Relaxed structures: SiC

The amount of P in SiC was varied, by putting it in place of one Si atom (site 3 of 3) in cells of 48 and 12 atoms. In each cell the atoms and the lattice relaxed.

P substituting for Si (site 3 of 3) in SiC (P63mc), 4.17% P, spin-polarized, relaxed in PBE:
{"group": "P3m1", "cell": {"a": 6.185, "c": 15.148}, "sites": [["C", "1a", 0, 0, 0.1256], ["C", "1a", 0, 0, 0.6212], ["C", "1b", "1/3", "2/3", 0.4584], ["C", "1b", "1/3", "2/3", 0.7923], ["C", "1c", "2/3", "1/3", 0.2945], ["C", "1c", "2/3", "1/3", 0.9578], ["C", "3d", 0.0007, 0.5004, 0.6256], ["C", "3d", 0.1666, 0.3332, 0.9585], ["C", "3d", 0.1667, 0.3334, 0.2922], ["C", "3d", 0.3255, 0.1627, 0.4598], ["C", "3d", 0.3319, 0.1659, 0.7913], ["C", "3d", 0.5002, 0.0004, 0.1259], ["P", "1a", 0, 0, 0.5001], ["Si", "1a", 0, 0, 0], ["Si", "1b", "1/3", "2/3", 0.3331], ["Si", "1b", "1/3", "2/3", 0.6683], ["Si", "1c", "2/3", "1/3", 0.1676], ["Si", "1c", "2/3", "1/3", 0.8327], ["Si", "3d", 0.0042, 0.5021, 0.5012], ["Si", "3d", 0.1665, 0.3331, 0.1667], ["Si", "3d", 0.1667, 0.3334, 0.8336], ["Si", "3d", 0.3313, 0.1656, 0.3327], ["Si", "3d", 0.3355, 0.1677, 0.667], ["Si", "3d", 0.5001, 0.0003, 0.9999]]}

P substituting for Si (site 3 of 3) in SiC (P63mc), 16.7% P, relaxed in PBE:
12
Lattice="1.5493 -2.6835 0 -3.0987 0 0 0 0 -14.9912" pbc="T T T"
Si 0 0 -14.984
C -1.549 -0.895 -14.358
Si -1.549 -0.895 -12.469
C 0 -1.789 -11.835
Si 0 -1.789 -9.967
C 0 0 -9.306
P 0 0 -7.507
C 0 -1.789 -6.951
Si 0 -1.789 -5.016
C -1.549 -0.895 -4.432
Si -1.549 -0.895 -2.52
C 0 0 -1.903
